Relaxed structures: C8H7BrO2

In C8H7BrO2, every O atom was replaced by S, Se or Te. Each began in the structure of C8H7BrO2, and the atoms and the lattice relaxed within its symmetry.

C8H7BrO2 (P-1), relaxed in HSE06+D3 (VASP):
{"group": "P-1", "cell": {"a": 7.092, "b": 7.833, "c": 7.836, "alpha": 89.91, "beta": 68.88, "gamma": 74.78}, "sites": [["Br", "2i", 0.1444, 0.8876, 0.6557], ["C", "2i", 0.2661, 0.3557, 0.3382], ["C", "2i", 0.2866, 0.5151, 0.2652], ["C", "2i", 0.3003, 0.2241, 0.8986], ["C", "2i", 0.3528, 0.5625, 0.7509], ["C", "2i", 0.3751, 0.7214, 0.6839], ["C", "2i", 0.4344, 0.2374, 0.3617], ["C", "2i", 0.4788, 0.5582, 0.2214], ["C", "2i", 0.4987, 0.7273, 0.1467], ["H", "2i", 0.1175, 0.3249, 0.3735], ["H", "2i", 0.1692, 0.3271, 0.9955], ["H", "2i", 0.1704, 0.727, 0.184], ["H", "2i", 0.2055, 0.5301, 0.7821], ["H", "2i", 0.264, 0.2146, 0.7754], ["H", "2i", 0.3131, 0.0981, 0.9583], ["H", "2i", 0.4171, 0.1123, 0.4144], ["O", "2i", 0.1228, 0.6224, 0.2361], ["O", "2i", 0.3475, 0.83, 0.1216]]}

C8H7BrO2 (P-1), relaxed in r2SCAN+D3(BJ)-ATM (our DFT code):
{"group": "P-1", "cell": {"a": 7.099, "b": 7.692, "c": 7.792, "alpha": 91.13, "beta": 105.83, "gamma": 110.84}, "sites": [["Br", "2i", 0.1421, 0.3468, 0.1084], ["C", "2i", 0.2657, 0.6626, 0.6429], ["C", "2i", 0.2856, 0.7354, 0.4832], ["C", "2i", 0.3019, 0.1026, 0.7743], ["C", "2i", 0.3525, 0.2491, 0.4358], ["C", "2i", 0.3751, 0.3166, 0.2772], ["C", "2i", 0.4348, 0.6384, 0.763], ["C", "2i", 0.4783, 0.779, 0.4416], ["C", "2i", 0.497, 0.8532, 0.2726], ["H", "2i", 0.1174, 0.6283, 0.6726], ["H", "2i", 0.169, 0.0044, 0.6678], ["H", "2i", 0.1697, 0.8159, 0.2697], ["H", "2i", 0.2053, 0.2183, 0.4667], ["H", "2i", 0.2673, 0.2291, 0.7854], ["H", "2i", 0.3147, 0.0429, 0.9003], ["H", "2i", 0.4184, 0.5859, 0.8881], ["O", "2i", 0.1212, 0.7646, 0.3742], ["O", "2i", 0.345, 0.878, 0.168]]}

C8H7BrS2 (P-1), relaxed in rVV10 (our DFT code):
{"group": "P-1", "cell": {"a": 7.277, "b": 7.639, "c": 8.191, "alpha": 77.02, "beta": 89.87, "gamma": 75.76}, "sites": [["Br", "2i", 0.2958, 0.8971, 0.1033], ["C", "2i", 0.1403, 0.695, 0.743], ["C", "2i", 0.1835, 0.5062, 0.7023], ["C", "2i", 0.2391, 0.4909, 0.533], ["C", "2i", 0.2491, 0.6593, 0.4187], ["C", "2i", 0.2825, 0.3248, 0.4693], ["C", "2i", 0.2971, 0.664, 0.2546], ["C", "2i", 0.3337, 0.336, 0.3018], ["C", "2i", 0.3409, 0.5022, 0.1942], ["H", "2i", 0.0342, 0.7987, 0.6525], ["H", "2i", 0.087, 0.6869, 0.8687], ["H", "2i", 0.2172, 0.7884, 0.4599], ["H", "2i", 0.2187, 0.1533, 0.7263], ["H", "2i", 0.2699, 0.7457, 0.7389], ["H", "2i", 0.3645, 0.2095, 0.2549], ["H", "2i", 0.3744, 0.5058, 0.0643], ["S", "2i", 0.164, 0.3321, 0.8619], ["S", "2i", 0.2721, 0.1006, 0.5746]]}

C8H7BrS2 (P-1), relaxed in r2SCAN+D3(BJ) (our DFT code):
{"group": "P-1", "cell": {"a": 7.248, "b": 7.67, "c": 8.225, "alpha": 76.79, "beta": 89.74, "gamma": 76.5}, "sites": [["Br", "2i", 0.2941, 0.8939, 0.107], ["C", "2i", 0.144, 0.6927, 0.7409], ["C", "2i", 0.1852, 0.5065, 0.7011], ["C", "2i", 0.2392, 0.4923, 0.533], ["C", "2i", 0.2494, 0.6591, 0.4195], ["C", "2i", 0.2806, 0.3281, 0.4705], ["C", "2i", 0.2958, 0.6646, 0.2565], ["C", "2i", 0.3303, 0.3402, 0.3038], ["C", "2i", 0.3378, 0.5048, 0.1969], ["H", "2i", 0.0374, 0.7935, 0.6524], ["H", "2i", 0.0935, 0.6838, 0.8662], ["H", "2i", 0.2189, 0.1632, 0.7277], ["H", "2i", 0.219, 0.7863, 0.4604], ["H", "2i", 0.2728, 0.7445, 0.7333], ["H", "2i", 0.3599, 0.2153, 0.2579], ["H", "2i", 0.3704, 0.5092, 0.068], ["S", "2i", 0.1659, 0.3341, 0.8591], ["S", "2i", 0.2699, 0.1076, 0.577]]}

C8H7BrS2 (P-1), relaxed in r2SCAN+D3(BJ)-ATM (our DFT code):
{"group": "P-1", "cell": {"a": 7.293, "b": 7.693, "c": 8.244, "alpha": 76.83, "beta": 89.68, "gamma": 76.51}, "sites": [["Br", "2i", 0.2942, 0.8933, 0.1086], ["C", "2i", 0.1442, 0.6925, 0.7407], ["C", "2i", 0.1853, 0.5068, 0.7008], ["C", "2i", 0.2391, 0.4926, 0.5331], ["C", "2i", 0.2494, 0.659, 0.42], ["C", "2i", 0.2803, 0.329, 0.4705], ["C", "2i", 0.2958, 0.6646, 0.2574], ["C", "2i", 0.3299, 0.3412, 0.3043], ["C", "2i", 0.3376, 0.5053, 0.1978], ["H", "2i", 0.0379, 0.7927, 0.6528], ["H", "2i", 0.0944, 0.6835, 0.8659], ["H", "2i", 0.2188, 0.1645, 0.7269], ["H", "2i", 0.2191, 0.7858, 0.4609], ["H", "2i", 0.272, 0.7446, 0.7325], ["H", "2i", 0.3596, 0.2167, 0.2583], ["H", "2i", 0.3704, 0.5097, 0.0692], ["S", "2i", 0.1658, 0.3348, 0.8583], ["S", "2i", 0.2698, 0.109, 0.5765]]}

C8H7BrSe2 (P-1), relaxed in rVV10 (our DFT code):
{"group": "P-1", "cell": {"a": 7.366, "b": 7.884, "c": 8.273, "alpha": 103.69, "beta": 90.67, "gamma": 101.78}, "sites": [["Br", "2i", 0.3017, 0.1095, 0.1049], ["C", "2i", 0.1545, 0.3173, 0.7386], ["C", "2i", 0.1887, 0.4972, 0.6979], ["C", "2i", 0.2412, 0.5105, 0.5315], ["C", "2i", 0.2532, 0.3453, 0.4175], ["C", "2i", 0.2817, 0.6684, 0.4673], ["C", "2i", 0.3018, 0.3371, 0.2556], ["C", "2i", 0.3344, 0.6536, 0.3022], ["C", "2i", 0.3451, 0.4914, 0.196], ["H", "2i", 0.0488, 0.218, 0.6507], ["H", "2i", 0.1072, 0.3264, 0.8646], ["H", "2i", 0.2057, 0.8504, 0.7391], ["H", "2i", 0.2215, 0.2215, 0.4575], ["H", "2i", 0.2833, 0.2657, 0.731], ["H", "2i", 0.364, 0.7739, 0.255], ["H", "2i", 0.3807, 0.485, 0.0678], ["Se", "2i", 0.1584, 0.6783, 0.8752], ["Se", "2i", 0.2652, 0.9079, 0.5737]]}

C8H7BrSe2 (P-1), relaxed in r2SCAN+D3(BJ) (our DFT code):
{"group": "P-1", "cell": {"a": 7.314, "b": 7.923, "c": 8.331, "alpha": 104.11, "beta": 90.13, "gamma": 100.65}, "sites": [["Br", "2i", 0.3011, 0.1133, 0.1089], ["C", "2i", 0.1593, 0.3204, 0.7366], ["C", "2i", 0.1915, 0.498, 0.6977], ["C", "2i", 0.2416, 0.5101, 0.5323], ["C", "2i", 0.2546, 0.3464, 0.4189], ["C", "2i", 0.2782, 0.6657, 0.4693], ["C", "2i", 0.3006, 0.3369, 0.2578], ["C", "2i", 0.3284, 0.6495, 0.3047], ["C", "2i", 0.3402, 0.4889, 0.1989], ["H", "2i", 0.0532, 0.2248, 0.6513], ["H", "2i", 0.1144, 0.3303, 0.8621], ["H", "2i", 0.2076, 0.8421, 0.7413], ["H", "2i", 0.2261, 0.2249, 0.4588], ["H", "2i", 0.2875, 0.2668, 0.7243], ["H", "2i", 0.3555, 0.7679, 0.2585], ["H", "2i", 0.3742, 0.4815, 0.0715], ["Se", "2i", 0.1636, 0.6769, 0.8732], ["Se", "2i", 0.2602, 0.9001, 0.5771]]}

C8H7BrSe2 (P-1), relaxed in r2SCAN+D3(BJ)-ATM (our DFT code):
{"group": "P-1", "cell": {"a": 7.354, "b": 7.95, "c": 8.358, "alpha": 104.16, "beta": 90.03, "gamma": 100.66}, "sites": [["Br", "2i", 0.3013, 0.1138, 0.1097], ["C", "2i", 0.1591, 0.3204, 0.7356], ["C", "2i", 0.1913, 0.4975, 0.6969], ["C", "2i", 0.2413, 0.5095, 0.532], ["C", "2i", 0.2543, 0.3463, 0.4188], ["C", "2i", 0.278, 0.6646, 0.4692], ["C", "2i", 0.3003, 0.3368, 0.2582], ["C", "2i", 0.3283, 0.6484, 0.3051], ["C", "2i", 0.3401, 0.4883, 0.1995], ["H", "2i", 0.0533, 0.2253, 0.6509], ["H", "2i", 0.1149, 0.3304, 0.8609], ["H", "2i", 0.2077, 0.8407, 0.7406], ["H", "2i", 0.2257, 0.2252, 0.4585], ["H", "2i", 0.2864, 0.2666, 0.7227], ["H", "2i", 0.3556, 0.7665, 0.2591], ["H", "2i", 0.3743, 0.4809, 0.0726], ["Se", "2i", 0.1635, 0.6759, 0.872], ["Se", "2i", 0.2602, 0.8984, 0.5768]]}
